Crystal record: B5N2As2Sb (R3m)

B5N2As2Sb was modelled from B5P2As2Sb (R3m; itself made from BP by substitution) by replacing P by N.

How was it computed?
We optimised the atoms and lattice with plane-wave r2SCAN in our DFT code, keeping the symmetry. For comparison we relaxed it with the machine-learned potential MACE-MPA-0 and the hybrid HISS (our DFT code).

Computing times, on virtual CPUs of a shared AMD EPYC server
Method | k-points | One run
r2SCAN (our DFT code) | 9×9×9 | 81 s on 1 CPU
TASK (VASP) | 9×9×9 | not given
HSE06 (VASP) | 5×5×5 | not given
HISS (our DFT code) | 5×5×5 | 48 s on 2 CPUs
MACE-MPA-0 | n/a | under 1 s on 1 CPU
One run is the wall time to compute the 10-atom cell from scratch, at fixed geometry with those k-points, plus any analysis of its bands, orbitals and charges, which differs between methods. Semilocal runs correct the energies, forces and stresses of HISS (our DFT code) for a coarse k-mesh, and a single run's time leaves them out.

A machine-learned potential finds that this structure, once disturbed, distorts and gains at least 332 meV per atom. HISS is a doubly range-separated hybrid on PBE, with exact exchange only at middle range.

Where are the atoms?
The crystal is trigonal (R3m). Its primitive cell in extended XYZ format, in Å:
10
Lattice="-3.2055 0 0 1.6027 -2.776 0 1.6027 0.9253 12.9939" pbc="T T T"
B 0 0 0.096
B -1.603 -0.925 2.149
B 0 -1.851 5.416
B 0 0 8.212
B 1.603 -0.925 10.275
N 0 0 1.66
N 0 0 9.764
As 0 -1.851 7.42
As 1.603 -0.925 12.31
Sb -1.603 -0.925 4.418

What is known of its stability?
At 0 K, r2SCAN finds no imaginary vibration at the zone centre, though PBEsol in our DFT code finds it unstable against strain. In r2SCAN it is unstable against its elements.

What does the calculation predict?
Formation energy (eV/atom): r2SCAN gives 0.375, MACE-MPA-0 gives 0.340
Volume per atom (Å³): r2SCAN gives 11.56, MACE-MPA-0 gives 11.66, HISS gives 11.22
Highest TO phonon at Γ (cm⁻¹): r2SCAN gives 974, MACE-MPA-0 gives 932

It has no band gap in r2SCAN. It has none in HISS either.